Monoclinic LiAsI4 from first principles

This crystal was modelled from CuSbCl4 (C2/m; itself made from CoCl2 by substitution) by replacing Sb by As, then replacing Cl by Br, then replacing Cu by Li, then replacing Br by I.

We optimised the atoms and lattice with plane-wave PBE+D3(BJ) in our DFT code, keeping the symmetry. We then ran G0W0@LDA (ABINIT) on the result. For comparison we relaxed it with the machine-learned potential PET-OMAD-S+D3(BJ).

Computing times, on virtual CPUs of a shared Intel Xeon (Granite Rapids) server
Method | k-points | One run
PBE+D3(BJ) (our DFT code) | 7×7×4 | 88 s on 1 CPU
r2SCAN+D3(BJ) (our DFT code) | 7×7×4 | 2.1 min on 1 CPU
HSE06@PBE (GPAW) | 4×4×2 | not given
G0W0@LDA (ABINIT) | 3×3×2 | not given
PET-OMAD-S+D3(BJ) | n/a | under 1 s on 1 CPU
One run is the wall time to compute the 6-atom cell from scratch, at fixed geometry with those k-points, plus any analysis of its bands, orbitals and charges, which differs between methods.

The G0W0@LDA k-mesh misses a band edge, which was reached by a step of 0.10 eV along the PBE+D3(BJ) bands. Spin-orbit coupling is left out of the properties listed below, though the crystal holds I. The formation energy's elemental references include the I2 molecule.

data_LiAsI4
_symmetry_space_group_name_H-M 'C2/m'
_symmetry_Int_Tables_number 12
_cell_length_a 13.541
_cell_length_b 4.069
_cell_length_c 7.114
_cell_angle_alpha 90
_cell_angle_beta 98.86
_cell_angle_gamma 90
loop_
_atom_site_label
_atom_site_fract_x
_atom_site_fract_y
_atom_site_fract_z
I1 0.1261 0 0.3736
I2 0.3762 0 0.1354
Li1 0 0 0
As1 0 0.5 0.5

Band gap (eV): PBE+D3(BJ) gives 1.38, G0W0@LDA gives 2.49
Formation energy (eV/atom): PBE+D3(BJ) gives −0.837, PET-OMAD-S+D3(BJ) gives −0.883
Volume per atom (Å³): PBE+D3(BJ) gives 32.28, PET-OMAD-S+D3(BJ) gives 29.56
Bulk modulus (GPa): PBE+D3(BJ) gives 17, PET-OMAD-S+D3(BJ) gives 23

In PBE+D3(BJ) the gap is indirect; the valence edge is mainly I p; the conduction edge is mainly As p and I p.

At 0 K, PBE+D3(BJ) finds no imaginary vibration at the zone centre, though r2SCAN+D3(BJ) in our DFT code finds it unstable, with imaginary vibration at the zone centre (down to 38i cm⁻¹).